Relaxed structures: GeSi7C2

Shear strain was applied to GeSi7C2 between [010] and [001]. The strain is the decrease of the right angle between them, in hundredths of a radian. Indices refer to the conventional cell of the ordered crystal (Imm2). Only the atoms relaxed in the strained cells.

GeSi7C2 (Imm2), relaxed in r2SCAN:
{"group": "Imm2", "cell": {"a": 3.501, "b": 18.222, "c": 4.945}, "sites": [["C", "4d", 0, 0.2889, 0.7399], ["Ge", "2a", 0, 0, 0.5416], ["Si", "2b", 0, 0.5, 0.7379], ["Si", "4d", 0, 0.1145, 0.7473], ["Si", "4d", 0, 0.2147, 0.4564], ["Si", "4d", 0, 0.3805, 0.5416]]}

GeSi7C2 (Imm2), relaxed in HSE12s:
{"group": "Imm2", "cell": {"a": 3.484, "b": 18.169, "c": 4.929}, "sites": [["C", "4d", 0, 0.2887, 0.7399], ["Ge", "2a", 0, 0, 0.5436], ["Si", "2b", 0, 0.5, 0.7377], ["Si", "4d", 0, 0.1151, 0.7471], ["Si", "4d", 0, 0.2151, 0.4548], ["Si", "4d", 0, 0.3802, 0.5425]]}

GeSi7C2 (Imm2), +0.75% shear strain between [010] and [001], relaxed in r2SCAN:
{"group": "Cm", "cell": {"a": 18.846, "b": 3.501, "c": 4.944, "beta": 104.78}, "sites": [["C", "2a", 0.211, 0.5, 0.4511], ["C", "2a", 0.2888, 0, 0.0285], ["Ge", "2a", 0.0002, 0, 0.5419], ["Si", "2a", 0.1144, 0, 0.8626], ["Si", "2a", 0.1196, 0.5, 0.1619], ["Si", "2a", 0.2148, 0, 0.6714], ["Si", "2a", 0.2853, 0.5, 0.2413], ["Si", "2a", 0.3806, 0, 0.9216], ["Si", "2a", 0.3853, 0.5, 0.6319], ["Si", "2a", 0.4999, 0, 0.2378]]}

GeSi7C2 (Imm2), +0.75% shear strain between [010] and [001], relaxed in PBEsol:
{"group": "Cm", "cell": {"a": 18.986, "b": 3.442, "c": 4.9, "beta": 104.53}, "sites": [["C", "2a", 0.2121, 0.5, 0.4531], ["C", "2a", 0.2877, 0, 0.028], ["Ge", "2a", 0.0002, 0, 0.5506], ["Si", "2a", 0.1154, 0, 0.8595], ["Si", "2a", 0.1205, 0.5, 0.1697], ["Si", "2a", 0.2156, 0, 0.6693], ["Si", "2a", 0.2844, 0.5, 0.2372], ["Si", "2a", 0.3797, 0, 0.9271], ["Si", "2a", 0.3843, 0.5, 0.6262], ["Si", "2a", 0.4999, 0, 0.2293]]}

GeSi7C2 (Imm2), +0.75% shear strain between [010] and [001], relaxed in HSE06:
{"group": "Cm", "cell": {"a": 18.818, "b": 3.49, "c": 4.935, "beta": 104.77}, "sites": [["C", "2a", 0.2112, 0.5, 0.4515], ["C", "2a", 0.2886, 0, 0.0284], ["Ge", "2a", 0.0002, 0, 0.5437], ["Si", "2a", 0.1149, 0, 0.8629], ["Si", "2a", 0.1198, 0.5, 0.163], ["Si", "2a", 0.2151, 0, 0.6703], ["Si", "2a", 0.285, 0.5, 0.2395], ["Si", "2a", 0.3804, 0, 0.9222], ["Si", "2a", 0.3848, 0.5, 0.6311], ["Si", "2a", 0.4999, 0, 0.2375]]}

GeSi7C2 (Imm2), +0.75% shear strain between [010] and [001], relaxed in HSE12s:
{"group": "Cm", "cell": {"a": 18.79, "b": 3.484, "c": 4.928, "beta": 104.77}, "sites": [["C", "2a", 0.2112, 0.5, 0.4513], ["C", "2a", 0.2886, 0, 0.0282], ["Ge", "2a", 0.0002, 0, 0.5438], ["Si", "2a", 0.115, 0, 0.863], ["Si", "2a", 0.1199, 0.5, 0.1632], ["Si", "2a", 0.2151, 0, 0.6703], ["Si", "2a", 0.2849, 0.5, 0.2394], ["Si", "2a", 0.3803, 0, 0.9221], ["Si", "2a", 0.3848, 0.5, 0.6311], ["Si", "2a", 0.4999, 0, 0.2375]]}

GeSi7C2 (Imm2), +1.5% shear strain between [010] and [001], relaxed in r2SCAN:
{"group": "Cm", "cell": {"a": 18.81, "b": 3.501, "c": 4.944, "beta": 104.38}, "sites": [["C", "2a", 0.2109, 0.5, 0.4512], ["C", "2a", 0.2887, 0, 0.0282], ["Ge", "2a", 0.0005, 0, 0.5421], ["Si", "2a", 0.1143, 0, 0.8633], ["Si", "2a", 0.1197, 0.5, 0.1626], ["Si", "2a", 0.2148, 0, 0.6718], ["Si", "2a", 0.2853, 0.5, 0.241], ["Si", "2a", 0.3807, 0, 0.921], ["Si", "2a", 0.3852, 0.5, 0.631], ["Si", "2a", 0.4998, 0, 0.2378]]}

GeSi7C2 (Imm2), +1.5% shear strain between [010] and [001], relaxed in PBEsol:
{"group": "Cm", "cell": {"a": 18.951, "b": 3.442, "c": 4.9, "beta": 104.12}, "sites": [["C", "2a", 0.212, 0.5, 0.4533], ["C", "2a", 0.2876, 0, 0.0277], ["Ge", "2a", 0.0005, 0, 0.5509], ["Si", "2a", 0.1153, 0, 0.8604], ["Si", "2a", 0.1206, 0.5, 0.1707], ["Si", "2a", 0.2156, 0, 0.6697], ["Si", "2a", 0.2844, 0.5, 0.2368], ["Si", "2a", 0.3798, 0, 0.9263], ["Si", "2a", 0.3842, 0.5, 0.6251], ["Si", "2a", 0.4998, 0, 0.2293]]}

GeSi7C2 (Imm2), +1.5% shear strain between [010] and [001], relaxed in HSE06:
{"group": "Cm", "cell": {"a": 18.783, "b": 3.49, "c": 4.935, "beta": 104.37}, "sites": [["C", "2a", 0.2111, 0.5, 0.4516], ["C", "2a", 0.2885, 0, 0.0281], ["Ge", "2a", 0.0005, 0, 0.5439], ["Si", "2a", 0.1148, 0, 0.8636], ["Si", "2a", 0.12, 0.5, 0.1638], ["Si", "2a", 0.2151, 0, 0.6707], ["Si", "2a", 0.285, 0.5, 0.2391], ["Si", "2a", 0.3805, 0, 0.9215], ["Si", "2a", 0.3847, 0.5, 0.6301], ["Si", "2a", 0.4998, 0, 0.2375]]}

GeSi7C2 (Imm2), +1.5% shear strain between [010] and [001], relaxed in HSE12s:
{"group": "Cm", "cell": {"a": 18.755, "b": 3.484, "c": 4.928, "beta": 104.37}, "sites": [["C", "2a", 0.2112, 0.5, 0.4515], ["C", "2a", 0.2885, 0, 0.028], ["Ge", "2a", 0.0005, 0, 0.544], ["Si", "2a", 0.1149, 0, 0.8637], ["Si", "2a", 0.12, 0.5, 0.164], ["Si", "2a", 0.2152, 0, 0.6707], ["Si", "2a", 0.2849, 0.5, 0.2391], ["Si", "2a", 0.3804, 0, 0.9215], ["Si", "2a", 0.3847, 0.5, 0.6301], ["Si", "2a", 0.4998, 0, 0.2374]]}

GeSi7C2 (Imm2), +2.25% shear strain between [010] and [001], relaxed in r2SCAN:
{"group": "Cm", "cell": {"a": 18.775, "b": 3.501, "c": 4.945, "beta": 103.98}, "sites": [["C", "2a", 0.2108, 0.5, 0.4514], ["C", "2a", 0.2886, 0, 0.028], ["Ge", "2a", 0.0007, 0, 0.5423], ["Si", "2a", 0.1142, 0, 0.864], ["Si", "2a", 0.1198, 0.5, 0.1634], ["Si", "2a", 0.2148, 0, 0.6721], ["Si", "2a", 0.2853, 0.5, 0.2406], ["Si", "2a", 0.3808, 0, 0.9204], ["Si", "2a", 0.3851, 0.5, 0.6301], ["Si", "2a", 0.4997, 0, 0.2377]]}

GeSi7C2 (Imm2), +2.25% shear strain between [010] and [001], relaxed in PBEsol:
{"group": "Cm", "cell": {"a": 18.916, "b": 3.442, "c": 4.9, "beta": 103.72}, "sites": [["C", "2a", 0.2119, 0.5, 0.4535], ["C", "2a", 0.2875, 0, 0.0273], ["Ge", "2a", 0.0007, 0, 0.5511], ["Si", "2a", 0.1152, 0, 0.8614], ["Si", "2a", 0.1208, 0.5, 0.1716], ["Si", "2a", 0.2157, 0, 0.6701], ["Si", "2a", 0.2844, 0.5, 0.2363], ["Si", "2a", 0.3799, 0, 0.9255], ["Si", "2a", 0.3841, 0.5, 0.6239], ["Si", "2a", 0.4998, 0, 0.2292]]}

GeSi7C2 (Imm2), +2.25% shear strain between [010] and [001], relaxed in HSE06:
{"group": "Cm", "cell": {"a": 18.747, "b": 3.49, "c": 4.935, "beta": 103.97}, "sites": [["C", "2a", 0.211, 0.5, 0.4518], ["C", "2a", 0.2884, 0, 0.0278], ["Ge", "2a", 0.0007, 0, 0.5442], ["Si", "2a", 0.1147, 0, 0.8644], ["Si", "2a", 0.1201, 0.5, 0.1646], ["Si", "2a", 0.2152, 0, 0.671], ["Si", "2a", 0.285, 0.5, 0.2388], ["Si", "2a", 0.3806, 0, 0.9209], ["Si", "2a", 0.3846, 0.5, 0.6292], ["Si", "2a", 0.4997, 0, 0.2374]]}

GeSi7C2 (Imm2), +2.25% shear strain between [010] and [001], relaxed in HSE12s:
{"group": "Cm", "cell": {"a": 18.72, "b": 3.484, "c": 4.928, "beta": 103.97}, "sites": [["C", "2a", 0.2111, 0.5, 0.4517], ["C", "2a", 0.2884, 0, 0.0277], ["Ge", "2a", 0.0007, 0, 0.5443], ["Si", "2a", 0.1147, 0, 0.8645], ["Si", "2a", 0.1202, 0.5, 0.1647], ["Si", "2a", 0.2152, 0, 0.671], ["Si", "2a", 0.285, 0.5, 0.2387], ["Si", "2a", 0.3805, 0, 0.9209], ["Si", "2a", 0.3846, 0.5, 0.6292], ["Si", "2a", 0.4997, 0, 0.2374]]}
